Relaxed structures: SnP

Films of SnP with (001) faces were cut to different thicknesses. Each has the bulk's composition, and bare surfaces. The in-plane lattice was held at the bulk's, and all atoms relaxed.

The (001) surface of SnP (Fm-3m), 5.6 Å film, relaxed in PBE (Quantum ESPRESSO):
4
Lattice="3.9521 0 0 0 3.9521 0 0 0 15.7978" pbc="T T F"
P 1.976 1.976 6.372
Sn 0 0 6.738
Sn 1.976 1.976 9.06
P 0 0 9.426

The (001) surface of SnP (Fm-3m), 11.2 Å film, relaxed in PBE (Quantum ESPRESSO):
8
Lattice="3.9521 0 0 0 3.9521 0 0 0 21.3935" pbc="T T F"
P 1.976 1.976 6.36
Sn 0 0 6.615
Sn 1.976 1.976 9.114
P 0 0 9.285
P 1.976 1.976 12.109
Sn 0 0 12.28
Sn 1.976 1.976 14.779
P 0 0 15.034

The (001) surface of SnP (Fm-3m), 16.8 Å film, relaxed in PBE (Quantum ESPRESSO):
12
Lattice="3.9521 0 0 0 3.9521 0 0 0 26.9892" pbc="T T F"
P 1.976 1.976 6.45
Sn 0 0 6.615
Sn 1.976 1.976 9.2
P 0 0 9.301
Sn 0 0 12.131
P 1.976 1.976 12.077
P 0 0 14.912
Sn 1.976 1.976 14.858
P 1.976 1.976 17.689
Sn 0 0 17.789
Sn 1.976 1.976 20.374
P 0 0 20.54

The (001) surface of SnP (Fm-3m), 22.4 Å film, relaxed in PBE (Quantum ESPRESSO):
16
Lattice="3.9521 0 0 0 3.9521 0 0 0 32.5849" pbc="T T F"
P 1.976 1.976 6.518
Sn 0 0 6.648
Sn 1.976 1.976 9.24
P 0 0 9.342
Sn 0 0 12.121
P 1.976 1.976 12.117
P 0 0 14.929
Sn 1.976 1.976 14.89
Sn 0 0 17.695
P 1.976 1.976 17.656
P 0 0 20.467
Sn 1.976 1.976 20.463
P 1.976 1.976 23.243
Sn 0 0 23.345
Sn 1.976 1.976 25.937
P 0 0 26.067
